Relaxed structures: Ag3TlGa2Se6

In Ag3TlGa2Se6, every Se atom was replaced by S or Te. Each began in the structure of Ag3TlGa2Se6, and the atoms and the lattice relaxed within its symmetry.

Ag3TlGa2Se6 (I-4), relaxed in r2SCAN:
{"group": "I-4", "cell": {"a": 6.06, "c": 34.377}, "sites": [["Ag", "2b", 0, 0, 0.5], ["Ag", "2d", 0, 0.5, 0.75], ["Ag", "4e", 0, 0, 0.1627], ["Ag", "4f", 0, 0.5, 0.0787], ["Ga", "2a", 0, 0, 0], ["Ga", "2c", 0, 0.5, 0.25], ["Ga", "4f", 0, 0.5, 0.5794], ["Se", "8g", 0.2182, 0.7485, 0.9606], ["Se", "8g", 0.2263, 0.2592, 0.2103], ["Se", "8g", 0.2334, 0.7349, 0.6186], ["Tl", "4e", 0, 0, 0.3341]]}

Ag3TlGa2Se6 (I-4), relaxed in HSEsol:
{"group": "I-4", "cell": {"a": 5.983, "c": 34.097}, "sites": [["Ag", "2a", 0, 0, 0], ["Ag", "2c", 0, 0.5, 0.25], ["Ag", "4e", 0, 0, 0.3368], ["Ag", "4f", 0, 0.5, 0.5791], ["Ga", "2b", 0, 0, 0.5], ["Ga", "2d", 0, 0.5, 0.75], ["Ga", "4f", 0, 0.5, 0.0798], ["Se", "8g", 0.2196, 0.7486, 0.4604], ["Se", "8g", 0.229, 0.2601, 0.7101], ["Se", "8g", 0.2337, 0.7363, 0.1192], ["Tl", "4e", 0, 0, 0.1659]]}

Ag3TlGa2S6 (I-4), relaxed in PBEsol:
{"group": "I-4", "cell": {"a": 5.708, "c": 32.774}, "sites": [["Ag", "2a", 0, 0, 0], ["Ag", "2c", 0, 0.5, 0.25], ["Ag", "4e", 0, 0, 0.3371], ["Ag", "4f", 0, 0.5, 0.5784], ["Ga", "2b", 0, 0, 0.5], ["Ga", "2d", 0, 0.5, 0.75], ["Ga", "4f", 0, 0.5, 0.0793], ["S", "8g", 0.2184, 0.7484, 0.4607], ["S", "8g", 0.226, 0.258, 0.7104], ["S", "8g", 0.2339, 0.2646, 0.3816], ["Tl", "4e", 0, 0, 0.1657]]}

Ag3TlGa2S6 (I-4), relaxed in HSEsol:
{"group": "I-4", "cell": {"a": 5.734, "c": 32.384}, "sites": [["Ag", "2a", 0, 0, 0], ["Ag", "2c", 0, 0.5, 0.25], ["Ag", "4e", 0, 0, 0.3369], ["Ag", "4f", 0, 0.5, 0.5785], ["Ga", "2b", 0, 0, 0.5], ["Ga", "2d", 0, 0.5, 0.75], ["Ga", "4f", 0, 0.5, 0.0793], ["S", "8g", 0.213, 0.7485, 0.4606], ["S", "8g", 0.2281, 0.2659, 0.7102], ["S", "8g", 0.2284, 0.7349, 0.1188], ["Tl", "4e", 0, 0, 0.1656]]}

Ag3TlGa2Te6 (I-4), relaxed in PBEsol:
{"group": "I-4", "cell": {"a": 6.341, "c": 37.314}, "sites": [["Ag", "2a", 0, 0, 0], ["Ag", "2c", 0, 0.5, 0.25], ["Ag", "4e", 0, 0, 0.3361], ["Ag", "4f", 0, 0.5, 0.5801], ["Ga", "2b", 0, 0, 0.5], ["Ga", "2d", 0, 0.5, 0.75], ["Ga", "4f", 0, 0.5, 0.0804], ["Te", "8g", 0.23, 0.2447, 0.71], ["Te", "8g", 0.2366, 0.2508, 0.38], ["Te", "8g", 0.2368, 0.7489, 0.46], ["Tl", "4e", 0, 0, 0.1661]]}

Ag3TlGa2Te6 (I-4), relaxed in HSEsol:
{"group": "I-4", "cell": {"a": 6.338, "c": 37.037}, "sites": [["Ag", "2a", 0, 0, 0], ["Ag", "2c", 0, 0.5, 0.25], ["Ag", "4e", 0, 0, 0.336], ["Ag", "4f", 0, 0.5, 0.5801], ["Ga", "2b", 0, 0, 0.5], ["Ga", "2d", 0, 0.5, 0.75], ["Ga", "4f", 0, 0.5, 0.0805], ["Te", "8g", 0.2315, 0.2508, 0.7099], ["Te", "8g", 0.2318, 0.7488, 0.4599], ["Te", "8g", 0.2377, 0.2563, 0.3797], ["Tl", "4e", 0, 0, 0.1661]]}

Ag3TlGa2S6 (I-4), held on the lattice of Ag3TlGa2Se6, relaxed in r2SCAN:
{"group": "I-4", "cell": {"a": 6.06, "c": 34.377}, "sites": [["Ag", "2a", 0, 0, 0], ["Ag", "2c", 0, 0.5, 0.25], ["Ag", "4e", 0, 0, 0.3367], ["Ag", "4f", 0, 0.5, 0.5775], ["Ga", "2b", 0, 0, 0.5], ["Ga", "2d", 0, 0.5, 0.75], ["Ga", "4f", 0, 0.5, 0.0785], ["S", "8g", 0.2028, 0.7482, 0.4612], ["S", "8g", 0.2205, 0.7308, 0.1175], ["S", "8g", 0.2248, 0.7262, 0.7895], ["Tl", "4e", 0, 0, 0.1647]]}

Ag3TlGa2S6 (I-4), held on the lattice of Ag3TlGa2Se6, relaxed in PBEsol:
{"group": "I-4", "cell": {"a": 5.968, "c": 34.545}, "sites": [["Ag", "2b", 0, 0, 0.5], ["Ag", "2d", 0, 0.5, 0.75], ["Ag", "4e", 0, 0, 0.1638], ["Ag", "4f", 0, 0.5, 0.0782], ["Ga", "2a", 0, 0, 0], ["Ga", "2c", 0, 0.5, 0.25], ["Ga", "4f", 0, 0.5, 0.5789], ["S", "8g", 0.2124, 0.7484, 0.9609], ["S", "8g", 0.2267, 0.2658, 0.2105], ["S", "8g", 0.2305, 0.7305, 0.6179], ["Tl", "4e", 0, 0, 0.3352]]}

Ag3TlGa2S6 (I-4), held on the lattice of Ag3TlGa2Se6, relaxed in HSEsol:
{"group": "I-4", "cell": {"a": 5.984, "c": 34.095}, "sites": [["Ag", "2a", 0, 0, 0], ["Ag", "2c", 0, 0.5, 0.25], ["Ag", "4e", 0, 0, 0.3362], ["Ag", "4f", 0, 0.5, 0.5781], ["Ga", "2b", 0, 0, 0.5], ["Ga", "2d", 0, 0.5, 0.75], ["Ga", "4f", 0, 0.5, 0.0791], ["S", "8g", 0.2043, 0.7485, 0.4608], ["S", "8g", 0.2201, 0.733, 0.1185], ["S", "8g", 0.2233, 0.7295, 0.7898], ["Tl", "4e", 0, 0, 0.1648]]}
